Computed properties of TiPdIrAu (I-4m2)

This crystal was modelled from TiPdNiAu (I-4m2) by replacing Ni by Ir.

r2SCAN: meta-GGA DFT (our DFT code), gave the structure
HSE06: hybrid DFT (our DFT code), relaxed for itself

Computing times, on virtual CPUs of a shared AMD EPYC server
Method | k-points | One run
r2SCAN (our DFT code) | 13×13×13 | 93 s on 1 CPU
revTPSS (VASP) | 13×13×13 | not given
HSE06 (our DFT code) | 11×11×11 | 60 s on 8 CPUs
One run is the wall time to compute the 4-atom cell from scratch, at fixed geometry with those k-points, plus any analysis of its bands, orbitals and charges, which differs between methods.

The plasma energy is the unscreened one, from the bands' slopes on the Fermi surface, which was sampled on a fine grid of its own, and not on the k-mesh. It is not the plasmon's energy, which is shifted by transitions between bands. Among metals that have been measured, Drude fits to optical data mostly come within 10% of such values for simple and noble metals. They are up to about 40% lower for transition metals and their compounds, and lower still for strongly correlated ones. The mean over directions is a root mean square. Spin-orbit coupling can matter with Au and Ir: in tests on metals with 5d elements, it lowered the plasma energy by 5% typically and 17% at most. The resistivity is only the part that phonons cause in a perfect, ordered crystal, by the Boltzmann equation with harmonic phonons and no thermal expansion. In tests, half of 74 compounds measured 1.1 to 2 times r2SCAN's value, or 1.2 to 2.1 times PBEsol's, in part from their defects. A quarter measured more, carbides often several times as much, and a few about a third less than was computed. Spin-orbit coupling is left out, and can matter with Au or Ir: in tests with Ta, W, Re, Ir and Pt, leaving it out put the resistivity 4 to 36% low. The mean over directions is the inverse of the mean conductivity, and is near a polycrystal's value. HSE06 tends to make a metal's bands too wide and its moments too large, so a GGA is often nearer to measurement.

The crystal is tetragonal (I-4m2). Its primitive cell in extended XYZ format, in Å:
4
Lattice="-2.0005 2.0005 3.8167 2.0005 -2.0005 3.8167 2.0005 2.0005 -3.8167" pbc="T T T"
Ti 0 0 0
Ir 2 0 1.908
Pd 0 2 1.908
Au 0 0 3.817

Property | Method and value
Formation energy (eV/atom) | r2SCAN gives −0.496, HSE06 gives −0.539
Volume per atom (Å³) | r2SCAN gives 15.27, HSE06 gives 15.16
Resistivity from phonons at 300 K (mean over directions), in μΩ cm | r2SCAN gives 16.8
Drude plasma energy (mean over directions), in eV | r2SCAN gives 4.45

It has no band gap in r2SCAN. It has none in HSE06 either.

At 0 K, r2SCAN finds no imaginary vibration in a supercell of 500 atoms.